Computed properties of Al3Ga3P2As3Sb (Cm)

This crystal was modelled from Ga6P2As3Sb (Cm; itself made from GaAs by substitution) by replacing 50% of the Ga by Al in an ordered pattern.

How was it computed?
r2SCAN: meta-GGA DFT (VASP), gave the structure
G0W0@PBE: many-body GW (VASP), at the r2SCAN geometry
PBEsol: plane-wave DFT (VASP), relaxed for itself

Computing times, on virtual CPUs of a shared Intel Xeon server
Method | k-points | One run
r2SCAN (VASP) | 7×7×3 | not given
PBEsol (VASP) | 7×7×3 | not given
SCAN (VASP) | 7×7×3 | not given
HSE06@PBE (GPAW) | 4×4×2 | 4.4 min on 4 CPUs
G0W0@PBE (VASP) | 3×3×1 | not given
One run is the wall time to compute the 12-atom cell from scratch, at fixed geometry with those k-points, plus any analysis of its bands, orbitals and charges, which differs between methods.

The G0W0@PBE gap is rough, as its k-mesh is coarse. The formation energy's elemental references include orthorhombic P.

Where are the atoms?
The crystal is monoclinic (Cm). Its primitive cell in POSCAR format:
Al3Ga3P2As3Sb
1.0
0 -4.0034 0
7.452 2.0017 0.006
-2.6198 0 9.2152
P Al Ga As Sb
2 3 3 3 1
Direct
0.5692 0.1383 0.7587
0.1788 0.3576 0.4916
0.4487 0.8974 0.8844
0.3957 0.7914 0.2878
0.7726 0.5453 0.5514
0.7189 0.4377 0.9247
0.1068 0.2136 0.2365
0.0577 0.1154 0.6157
0.8497 0.6994 0.813
0.9035 0.8071 0.4372
0.5126 0.0252 0.1539
0.2338 0.4677 0.0969

What does the calculation predict?
Property | Method and value
Band gap (eV) | r2SCAN gives 1.07, G0W0@PBE gives 1.46, PBEsol gives 0.68
Formation energy (eV/atom) | r2SCAN gives −0.482, PBEsol gives −0.332
Volume per atom (Å³) | r2SCAN gives 22.92, PBEsol gives 22.83
Harmonic-mean electron mass (m_e) | r2SCAN gives 0.209, PBEsol gives 0.182

In r2SCAN the gap is direct; the valence edge is mainly Sb p and As p.

What is known of its stability?
At 0 K, the machine-learned potential PET-MAD-S 1.6 finds no imaginary vibration in a supercell of 24 atoms.